Relaxed structures: Bi3CuSiSe7

In Bi3CuSiSe7, a fraction x of the Si atoms was replaced by Ge. Every composition used one cell of 24 atoms with 2 of these sites, and the atoms and the lattice relaxed.

Bi3CuSiSe7 (P63), relaxed in r2SCAN (VASP):
{"group": "P6_3", "cell": {"a": 10.924, "c": 6.144}, "sites": [["Bi", "6c", 0.1577, 0.7907, 0.0519], ["Cu", "2a", 0, 0, 0.4327], ["Se", "2b", "1/3", "2/3", 0.7932], ["Se", "6c", 0.0769, 0.8309, 0.4695], ["Se", "6c", 0.1115, 0.5212, 0.2888], ["Si", "2b", "1/3", "2/3", 0.4321]]}

Bi6Cu2SiGeSe14 (P3), relaxed in PBEsol (VASP):
{"group": "P3", "cell": {"a": 10.638, "c": 6.039}, "sites": [["Bi", "3d", 0.1507, 0.7899, 0.0398], ["Bi", "3d", 0.3624, 0.1508, 0.5391], ["Cu", "1a", 0, 0, 0.4583], ["Cu", "1a", 0, 0, 0.9533], ["Ge", "1b", "1/3", "2/3", 0.4307], ["Se", "1b", "1/3", "2/3", 0.8136], ["Se", "1c", "2/3", "1/3", 0.2978], ["Se", "3d", 0.0928, 0.8374, 0.4833], ["Se", "3d", 0.0969, 0.5188, 0.2747], ["Se", "3d", 0.2553, 0.0931, 0.9817], ["Se", "3d", 0.5235, 0.4196, 0.7804], ["Si", "1c", "2/3", "1/3", 0.9266]]}

Bi3CuGeSe7 (P63), relaxed in PBEsol (VASP):
{"group": "P6_3", "cell": {"a": 10.632, "c": 6.08}, "sites": [["Bi", "6c", 0.1498, 0.7888, 0.0408], ["Cu", "2a", 0, 0, 0.4548], ["Ge", "2b", "1/3", "2/3", 0.4314], ["Se", "2b", "1/3", "2/3", 0.8124], ["Se", "6c", 0.0931, 0.8376, 0.4813], ["Se", "6c", 0.0971, 0.5189, 0.2745]]}
